Relaxed structures: Ti2NbC2N

Films of Ti2NbC2N were cut with (100) or (110) faces. Each has the bulk's composition, and bare surfaces. The in-plane lattice was held at the bulk's, and all atoms relaxed.

Ti2NbC2N (I4mm), relaxed in r2SCAN+rVV10:
{"group": "I4mm", "cell": {"a": 3.076, "c": 13.053}, "sites": [["C", "2a", 0, 0, 0.5027], ["C", "2a", 0, 0, 0.8323], ["N", "2a", 0, 0, 0.1641], ["Nb", "2a", 0, 0, 0.336], ["Ti", "2a", 0, 0, 0.0024], ["Ti", "2a", 0, 0, 0.6625]]}

The (100) surface of Ti2NbC2N (I4mm), 9.2 Å film, relaxed in r2SCAN:
36
Lattice="13.0761 0 0 0 3.0811 0 0 0 20.6539" pbc="T T F"
C 0.022 1.541 6.479
C 4.366 1.541 6.478
N 8.604 1.541 6.602
Nb 11.019 1.541 6.567
Ti 2.137 1.541 6.718
Ti 6.541 1.541 6.661
Nb 4.349 0 7.929
Ti 8.697 0 7.872
C 10.905 0 7.934
Ti 0.041 0 7.989
N 2.142 0 8.016
C 6.561 0 7.982
Nb 10.904 1.541 9.542
C 0.033 1.541 9.583
Ti 2.149 1.541 9.59
C 4.345 1.541 9.572
Ti 6.567 1.541 9.62
N 8.69 1.541 9.562
Ti 0.029 0 11.034
N 2.152 0 11.092
Nb 4.366 0 11.111
C 6.572 0 11.071
Ti 8.687 0 11.064
C 10.883 0 11.082
N 8.68 1.541 12.638
C 0.023 1.541 12.672
C 4.366 1.541 12.72
Ti 6.579 1.541 12.665
Nb 10.887 1.541 12.725
Ti 2.159 1.541 12.782
Ti 8.675 0 13.936
Ti 0.003 0 13.993
N 2.066 0 14.052
Nb 4.481 0 14.087
C 6.56 0 14.175
C 10.904 0 14.176

The (100) surface of Ti2NbC2N (I4mm), 9.2 Å film, relaxed in PBEsol:
36
Lattice="12.9626 0 0 0 3.0616 0 0 0 20.6539" pbc="T T F"
C 0.005 1.531 6.499
C 4.33 1.531 6.481
N 8.565 1.531 6.623
Nb 10.861 1.531 6.609
Ti 2.121 1.531 6.728
Ti 6.514 1.531 6.685
Nb 4.318 0 7.942
Ti 8.624 0 7.946
Ti 0.031 0 7.993
N 2.123 0 8.021
C 6.512 0 8.01
C 10.805 0 7.973
C 0.031 1.531 9.575
Ti 2.133 1.531 9.579
C 4.312 1.531 9.558
Ti 6.514 1.531 9.619
N 8.613 1.531 9.579
Nb 10.807 1.531 9.562
Ti 0.032 0 11.035
N 2.132 0 11.075
Nb 4.325 0 11.092
C 6.513 0 11.079
Ti 8.614 0 11.075
C 10.793 0 11.096
C 0.031 1.531 12.643
N 8.604 1.531 12.633
Ti 2.143 1.531 12.708
C 4.324 1.531 12.681
Ti 6.512 1.531 12.661
Nb 10.799 1.531 12.712
Ti 8.603 0 13.926
Ti 0.033 0 13.969
N 2.084 0 14.031
Nb 4.38 0 14.045
C 6.486 0 14.155
C 10.811 0 14.173

The (100) surface of Ti2NbC2N (I4mm), 9.2 Å film, relaxed in r2SCAN+rVV10:
36
Lattice="13.0541 0 0 0 3.0764 0 0 0 20.6539" pbc="T T F"
C 0.02 1.538 6.481
C 4.357 1.538 6.478
N 8.595 1.538 6.606
Nb 10.99 1.538 6.571
Ti 2.135 1.538 6.719
Ti 6.536 1.538 6.662
Nb 4.343 0 7.933
Ti 8.683 0 7.887
C 10.885 0 7.94
Ti 0.039 0 7.99
N 2.138 0 8.019
C 6.552 0 7.987
Nb 10.886 1.538 9.545
C 0.034 1.538 9.582
Ti 2.145 1.538 9.589
C 4.338 1.538 9.57
Ti 6.555 1.538 9.619
N 8.675 1.538 9.563
Ti 0.028 0 11.035
N 2.148 0 11.091
Nb 4.359 0 11.109
C 6.561 0 11.072
Ti 8.672 0 11.065
C 10.865 0 11.084
N 8.665 1.538 12.635
C 0.025 1.538 12.667
C 4.358 1.538 12.714
Ti 6.566 1.538 12.664
Nb 10.87 1.538 12.721
Ti 2.156 1.538 12.767
Ti 8.662 0 13.935
Ti 0.009 0 13.992
N 2.068 0 14.048
Nb 4.463 0 14.083
C 6.547 0 14.173
C 10.884 0 14.175

The (110) surface of Ti2NbC2N (I4mm), 13.0 Å film, relaxed in r2SCAN:
36
Lattice="4.3573 0 0 -2.1786 6.538 0 0 0 23.8243" pbc="T T F"
C 2.179 2.195 6.362
C 2.179 6.504 6.443
Nb 0 2.167 6.55
N 0 4.402 6.547
Ti 2.179 4.394 6.643
Ti 0 6.489 6.573
C 0 2.19 8.599
N 2.179 4.39 8.644
C 0 6.5 8.635
Nb 2.179 2.132 8.661
Ti 0 4.412 8.679
Ti 2.179 6.524 8.675
Nb 0 2.144 10.805
C 2.179 2.192 10.833
Ti 2.179 4.414 10.81
Ti 0 6.507 10.825
C 2.179 6.504 10.829
N 0 4.394 10.851
Nb 2.179 2.144 13.019
C 0 2.192 12.991
Ti 0 4.414 13.014
N 2.179 4.394 12.974
C 0 6.504 12.995
Ti 2.179 6.507 12.999
Ti 2.179 4.412 15.145
Ti 0 6.524 15.149
Nb 0 2.132 15.163
C 2.179 2.19 15.226
N 0 4.39 15.18
C 2.179 6.5 15.19
Ti 0 4.394 17.182
Nb 2.179 2.167 17.275
N 2.179 4.402 17.277
Ti 2.179 6.489 17.252
C 0 6.504 17.381
C 0 2.195 17.462

The (110) surface of Ti2NbC2N (I4mm), 13.0 Å film, relaxed in PBEsol:
36
Lattice="4.3298 0 0 -2.1649 6.4813 0 0 0 23.8243" pbc="T T F"
C 2.165 2.171 6.395
C 2.165 6.451 6.482
Nb 0 2.159 6.58
N 0 4.363 6.562
Ti 0 6.433 6.608
Ti 2.165 4.35 6.673
C 0 2.167 8.622
Nb 2.165 2.128 8.677
Ti 0 4.362 8.701
N 2.165 4.353 8.669
C 0 6.446 8.659
Ti 2.165 6.464 8.695
Nb 0 2.141 10.81
C 2.165 2.167 10.84
Ti 2.165 4.364 10.81
Ti 0 6.448 10.831
C 2.165 6.451 10.835
N 0 4.357 10.857
Nb 2.165 2.141 13.014
C 0 2.167 12.984
Ti 0 4.364 13.014
N 2.165 4.357 12.967
Ti 2.165 6.448 12.993
C 0 6.451 12.989
Nb 0 2.128 15.147
Ti 2.165 4.362 15.124
Ti 0 6.464 15.129
C 2.165 2.167 15.202
N 0 4.353 15.155
C 2.165 6.446 15.165
Nb 2.165 2.159 17.244
Ti 0 4.35 17.151
Ti 2.165 6.433 17.216
N 2.165 4.363 17.263
C 0 6.451 17.342
C 0 2.171 17.429

The (110) surface of Ti2NbC2N (I4mm), 13.0 Å film, relaxed in r2SCAN+rVV10:
36
Lattice="4.3507 0 0 -2.1753 6.527 0 0 0 23.8243" pbc="T T F"
C 2.175 2.192 6.367
C 2.175 6.493 6.45
Nb 0 2.166 6.555
N 0 4.395 6.554
Ti 2.175 4.385 6.649
Ti 0 6.478 6.579
C 0 2.187 8.604
C 0 6.489 8.64
Nb 2.175 2.13 8.666
Ti 0 4.403 8.685
N 2.175 4.382 8.65
Ti 2.175 6.513 8.681
Nb 0 2.143 10.806
C 2.175 2.189 10.835
Ti 2.175 4.405 10.812
Ti 0 6.497 10.827
C 2.175 6.493 10.83
N 0 4.387 10.853
Nb 2.175 2.143 13.018
C 0 2.189 12.989
Ti 0 4.405 13.013
N 2.175 4.387 12.972
C 0 6.493 12.994
Ti 2.175 6.497 12.998
Ti 2.175 4.403 15.139
Ti 0 6.513 15.144
Nb 0 2.13 15.158
C 2.175 2.187 15.221
N 0 4.382 15.174
C 2.175 6.489 15.184
Ti 0 4.385 17.176
Ti 2.175 6.478 17.246
Nb 2.175 2.166 17.269
N 2.175 4.395 17.271
C 0 6.493 17.374
C 0 2.192 17.457
